Relaxed structures: Ta

Films of Ta with (001) faces were cut to different thicknesses. Each has the bulk's composition, and bare surfaces. The in-plane lattice was held at the bulk's, and all atoms relaxed.

The (001) surface of Ta (Pm-3n), 3.3 Å film, relaxed in PBEsol (GPAW):
5
Lattice="5.255 0 0 0 5.255 0 0 0 15.6275" pbc="T T F"
Ta 0 2.627 6.606
Ta 0 0 7.814
Ta 2.627 1.384 7.814
Ta 2.627 3.871 7.814
Ta 0 2.627 9.022

The (001) surface of Ta (Pm-3n), 5.9 Å film, relaxed in PBEsol (GPAW):
9
Lattice="5.255 0 0 0 5.255 0 0 0 18.2551" pbc="T T F"
Ta 0 2.627 6.594
Ta 0 0 7.597
Ta 2.627 1.354 7.964
Ta 2.627 3.901 7.964
Ta 0 2.627 9.128
Ta 1.274 0 10.291
Ta 3.981 0 10.291
Ta 2.627 2.627 10.658
Ta 0 2.627 11.661

The (001) surface of Ta (Pm-3n), 8.5 Å film, relaxed in PBEsol (GPAW):
13
Lattice="5.255 0 0 0 5.255 0 0 0 20.8826" pbc="T T F"
Ta 0 2.627 6.592
Ta 0 0 7.651
Ta 2.627 1.321 7.977
Ta 2.627 3.934 7.977
Ta 0 2.627 9.113
Ta 1.294 0 10.441
Ta 3.961 0 10.441
Ta 2.627 2.627 10.441
Ta 0 2.627 11.77
Ta 2.627 1.321 12.906
Ta 2.627 3.934 12.906
Ta 0 0 13.231
Ta 0 2.627 14.291
